Crystal record: TiBiO4 (Cmcm)

This crystal was derived from RuBiO4 (Cmcm) by replacing Ru by Ti.

How was it computed?
The geometry is from r2SCAN (VASP, 520 eV cutoff) under symmetry constraints. Values from the machine-learned potential SevenNet-0 follow a separate relaxation.

Computing times, on virtual CPUs of a shared Intel Xeon server
Method | k-points | One run
r2SCAN (VASP) | 9×6×9 | not given
r2SCAN (GPAW) | 9×6×9 | 21 min on 8 CPUs
MGGAC (VASP) | 9×6×9 | not given
HSE06 (VASP) | 5×4×5 | not given
SevenNet-0 | n/a | under 1 s on 1 CPU
One run is the wall time to compute the 12-atom cell from scratch, at fixed geometry with those k-points, plus any analysis of its bands, orbitals and charges, which differs between methods.

A machine-learned potential finds that this structure, once disturbed, distorts and gains at least 40 meV per atom. The density of states is a broadened average over interpolated bands, and can be 20% or more from the value at the Fermi level itself.

What does the calculation predict?
Property | Method and value
Formation energy (eV/atom) | r2SCAN gives −2.084, SevenNet-0 gives −1.956
Volume per atom (Å³) | r2SCAN gives 13.25, SevenNet-0 gives 13.64
Density of states within 0.4 eV of E_F (states/eV per atom) | r2SCAN gives 0.61

It has no band gap in r2SCAN, and the states at the Fermi level are mainly O p.

What is known of its stability?
At 0 K, SevenNet-0 finds it unstable against strain.

Where are the atoms?
The crystal is orthorhombic (Cmcm). Its primitive cell in POSCAR format:
TiBiO4
1.0
3.7821 0 0
0 0 5.5288
1.891 -7.6036 0
O Ti Bi
8 2 2
Direct
0 0.5 0
0 0 0
0.6026 0.75 0.7949
0.3974 0.25 0.2051
0.1876 0.5034 0.6248
0.8124 0.4966 0.3752
0.8124 0.0034 0.3752
0.1876 0.9966 0.6248
0.0789 0.75 0.8421
0.9211 0.25 0.1579
0.3066 0.75 0.3867
0.6934 0.25 0.6133